Crystal record: Sc6Se3Te2O (C2/m)

This crystal was built from Sc2SeS (R-3m) by replacing S by Te, then replacing 33.3% of the Te by O in an ordered pattern.

How was it computed?
The geometry is from r2SCAN (our DFT code, 500 eV cutoff) under symmetry constraints. Values from the hybrid HSE06 (our DFT code) and PBEsol (our DFT code) follow a separate relaxation.

Computing times, on virtual CPUs of a shared AMD EPYC server
Method | k-points | One run
r2SCAN (our DFT code) | 5×5×5 | 1.7 min on 1 CPU
PBEsol (our DFT code) | 5×5×5 | 60 s on 1 CPU
r2SCAN+D3(BJ) (our DFT code) | 5×5×5 | 1.7 min on 2 CPUs
TM (VASP) | 5×5×5 | not given
HSE06 (our DFT code) | 5×5×5 | 3.1 min on 6 CPUs
HSE12s (our DFT code) | 5×5×5 | 80 s on 6 CPUs
One run is the wall time to compute the 12-atom cell from scratch, at fixed geometry with those k-points, plus any analysis of its bands, orbitals and charges, which differs between methods.

HSE06 tends to make a metal's bands too wide and its moments too large, so a GGA is often nearer to measurement. The density of states is a broadened average over interpolated bands, and can be 20% or more from the value at the Fermi level itself.

Where are the atoms?
The crystal is monoclinic (C2/m). Its primitive cell in fractional coordinates:
a, b, c = 6.821, 6.821, 6.592 Å; α, β, γ = 99.8°, 80.2°, 59.56°
O 0.5 0.5 0.5
Te 0.8357 0.8357 0.5
Te 0.1643 0.1643 0.5
Sc 0.2981 0.7019 0.209
Sc 0.57 0.1723 0.2685
Sc 0.8277 0.43 0.2685
Sc 0.43 0.8277 0.7315
Sc 0.7019 0.2981 0.791
Sc 0.1723 0.57 0.7315
Se 0 0 0
Se 0.3128 0.3128 0
Se 0.6872 0.6872 0

What does the calculation predict?
Formation energy (eV/atom): r2SCAN gives −1.739, HSE06 gives −1.671, PBEsol gives −1.622
Volume per atom (Å³): r2SCAN gives 20.70, HSE06 gives 20.48, PBEsol gives 19.83
Bulk modulus (GPa): PBEsol gives 79
Density of states within 0.4 eV of E_F (states/eV per atom): r2SCAN gives 0.53, HSE06 gives 0.37, PBEsol gives 0.54

It has no band gap in r2SCAN, and the states at the Fermi level are mainly Sc d. It has none in HSE06 or HSE12s either.

What is known of its stability?
At 0 K, r2SCAN finds it unstable, with imaginary vibration at the zone centre (down to 33i cm⁻¹), though PBEsol finds no imaginary vibration at the zone centre. Its r2SCAN energy of mixing from Sc2SeTe and Sc2SeO in the R-3m structure is +87 meV/atom.